Relaxed structures: Hf3S2Se3Te

In Hf3S2Se3Te, every Hf atom was replaced by Ti, Ge or Zr. Each began in the structure of Hf3S2Se3Te, and the atoms and the lattice relaxed within its symmetry.

Hf3S2Se3Te (P3m1), relaxed in rVV10 (our DFT code):
{"group": "P3m1", "cell": {"a": 3.777, "c": 18.635}, "sites": [["Hf", "1a", 0, 0, 0.0033], ["Hf", "1a", 0, 0, 0.3245], ["Hf", "1a", 0, 0, 0.6568], ["S", "1c", "2/3", "1/3", 0.2507], ["S", "1c", "2/3", "1/3", 0.929], ["Se", "1b", "1/3", "2/3", 0.0901], ["Se", "1b", "1/3", "2/3", 0.4117], ["Se", "1c", "2/3", "1/3", 0.5738], ["Te", "1b", "1/3", "2/3", 0.7601]]}

Hf3S2Se3Te (P3m1), relaxed in r2SCAN+rVV10 (our DFT code):
{"group": "P3m1", "cell": {"a": 3.74, "c": 18.654}, "sites": [["Hf", "1a", 0, 0, 0.0033], ["Hf", "1a", 0, 0, 0.3253], ["Hf", "1a", 0, 0, 0.6569], ["S", "1c", "2/3", "1/3", 0.2523], ["S", "1c", "2/3", "1/3", 0.93], ["Se", "1b", "1/3", "2/3", 0.0883], ["Se", "1b", "1/3", "2/3", 0.4104], ["Se", "1c", "2/3", "1/3", 0.5756], ["Te", "1b", "1/3", "2/3", 0.7579]]}

Ti3S2Se3Te (P3m1), relaxed in LDA (SIESTA):
{"group": "P3m1", "cell": {"a": 3.453, "c": 17.655}, "sites": [["S", "1c", "2/3", "1/3", 0.2486], ["S", "1c", "2/3", "1/3", 0.9269], ["Se", "1b", "1/3", "2/3", 0.0932], ["Se", "1b", "1/3", "2/3", 0.4145], ["Se", "1c", "2/3", "1/3", 0.5714], ["Te", "1b", "1/3", "2/3", 0.7631], ["Ti", "1a", 0, 0, 0.0025], ["Ti", "1a", 0, 0, 0.3235], ["Ti", "1a", 0, 0, 0.6561]]}

Ge3S2Se3Te (P3m1), relaxed in r2SCAN+rVV10 (our DFT code):
{"group": "P3m1", "cell": {"a": 3.532, "c": 18.771}, "sites": [["Ge", "1a", 0, 0, 0.0068], ["Ge", "1a", 0, 0, 0.3256], ["Ge", "1a", 0, 0, 0.6504], ["S", "1c", "2/3", "1/3", 0.2532], ["S", "1c", "2/3", "1/3", 0.9334], ["Se", "1b", "1/3", "2/3", 0.0863], ["Se", "1b", "1/3", "2/3", 0.4058], ["Se", "1c", "2/3", "1/3", 0.5726], ["Te", "1b", "1/3", "2/3", 0.7659]]}

Ge3S2Se3Te (P3m1), relaxed in LDA (SIESTA):
{"group": "P3m1", "cell": {"a": 3.535, "c": 17.866}, "sites": [["Ge", "1a", 0, 0, 0.0062], ["Ge", "1a", 0, 0, 0.3238], ["Ge", "1a", 0, 0, 0.6515], ["S", "1c", "2/3", "1/3", 0.2465], ["S", "1c", "2/3", "1/3", 0.9268], ["Se", "1b", "1/3", "2/3", 0.0914], ["Se", "1b", "1/3", "2/3", 0.4102], ["Se", "1c", "2/3", "1/3", 0.5675], ["Te", "1b", "1/3", "2/3", 0.7761]]}

Zr3S2Se3Te (P3m1), relaxed in r2SCAN+rVV10 (our DFT code):
{"group": "P3m1", "cell": {"a": 3.777, "c": 18.6}, "sites": [["S", "1c", "2/3", "1/3", 0.2517], ["S", "1c", "2/3", "1/3", 0.9294], ["Se", "1b", "1/3", "2/3", 0.0891], ["Se", "1b", "1/3", "2/3", 0.4112], ["Se", "1c", "2/3", "1/3", 0.5746], ["Te", "1b", "1/3", "2/3", 0.7591], ["Zr", "1a", 0, 0, 0.0032], ["Zr", "1a", 0, 0, 0.3251], ["Zr", "1a", 0, 0, 0.6565]]}

Zr3S2Se3Te (P3m1), relaxed in LDA (SIESTA):
{"group": "P3m1", "cell": {"a": 3.687, "c": 17.974}, "sites": [["S", "1c", "2/3", "1/3", 0.2477], ["S", "1c", "2/3", "1/3", 0.9253], ["Se", "1b", "1/3", "2/3", 0.0932], ["Se", "1b", "1/3", "2/3", 0.4152], ["Se", "1c", "2/3", "1/3", 0.57], ["Te", "1b", "1/3", "2/3", 0.7647], ["Zr", "1a", 0, 0, 0.0029], ["Zr", "1a", 0, 0, 0.3245], ["Zr", "1a", 0, 0, 0.6566]]}

Ge3S2Se3Te (P3m1), held on the lattice of Hf3S2Se3Te, relaxed in rVV10 (our DFT code):
{"group": "P3m1", "cell": {"a": 3.777, "c": 18.634}, "sites": [["Ge", "1a", 0, 0, 0.0102], ["Ge", "1a", 0, 0, 0.322], ["Ge", "1a", 0, 0, 0.6476], ["S", "1c", "2/3", "1/3", 0.2483], ["S", "1c", "2/3", "1/3", 0.935], ["Se", "1b", "1/3", "2/3", 0.0907], ["Se", "1b", "1/3", "2/3", 0.4037], ["Se", "1c", "2/3", "1/3", 0.5696], ["Te", "1b", "1/3", "2/3", 0.7729]]}

Ge3S2Se3Te (P3m1), held on the lattice of Hf3S2Se3Te, relaxed in r2SCAN+rVV10 (our DFT code):
{"group": "P3m1", "cell": {"a": 3.74, "c": 18.653}, "sites": [["Ge", "1a", 0, 0, 0.0076], ["Ge", "1a", 0, 0, 0.3242], ["Ge", "1a", 0, 0, 0.6577], ["S", "1c", "2/3", "1/3", 0.2535], ["S", "1c", "2/3", "1/3", 0.9361], ["Se", "1b", "1/3", "2/3", 0.0847], ["Se", "1b", "1/3", "2/3", 0.402], ["Se", "1c", "2/3", "1/3", 0.58], ["Te", "1b", "1/3", "2/3", 0.7541]]}

Ge3S2Se3Te (P3m1), held on the lattice of Hf3S2Se3Te, relaxed in LDA (SIESTA):
{"group": "P3m1", "cell": {"a": 3.65, "c": 17.974}, "sites": [["Ge", "1a", 0, 0, 0.0055], ["Ge", "1a", 0, 0, 0.323], ["Ge", "1a", 0, 0, 0.6538], ["S", "1c", "2/3", "1/3", 0.2471], ["S", "1c", "2/3", "1/3", 0.9276], ["Se", "1b", "1/3", "2/3", 0.0889], ["Se", "1b", "1/3", "2/3", 0.4074], ["Se", "1c", "2/3", "1/3", 0.5715], ["Te", "1b", "1/3", "2/3", 0.7752]]}
